Computed properties of YPtCu4 (F-43m)

YPtCu4 was derived from LuPtCu4 (F-43m; itself made from ErPdCu4 by substitution) by replacing Lu by Y.

Method
The geometry is from LDA (VASP, 500 eV cutoff) under symmetry constraints. Values from the machine-learned potential PET-OMat-S and PBE (GPAW) follow a separate relaxation.

Computing times, on virtual CPUs of a shared server
Method | k-points | One run
LDA (VASP) | 10×10×10 | not given
PBE (GPAW) | 10×10×10 | 95 s on 2 CPUs
r2SCAN (GPAW) | 10×10×10 | 2.7 min on 4 CPUs
PET-OMat-S | n/a | under 1 s on 1 CPU
One run is the wall time to compute the 6-atom cell from scratch, at fixed geometry with those k-points, plus any analysis of its bands, orbitals and charges, which differs between methods.

The density of states is a broadened average over interpolated bands, and can be 20% or more from the value at the Fermi level itself.

Structure
The crystal is cubic, F-43m (No. 216), with a = 6.886 Å. Its sites are Cu 16e (0.124, 0.124, 0.376); Y 4a (0, 0, 0); Pt 4d (1/4, 1/4, 3/4).

Properties
Property | Method and value
Formation energy (eV/atom) | LDA gives −0.414, PET-OMat-S gives −0.394, PBE gives −0.401
Volume per atom (Å³) | LDA gives 13.61, PET-OMat-S gives 14.62, PBE gives 14.82
Bulk modulus (GPa) | PET-OMat-S gives 126
Density of states at E_F (states/eV per atom) | LDA gives 0.59, PBE gives 0.65
Highest phonon at Γ (cm⁻¹) | PET-OMat-S gives 288

It has no band gap in LDA.

Stability
At 0 K, local-orbital PBEsol in the program SIESTA finds no imaginary vibration at the zone centre.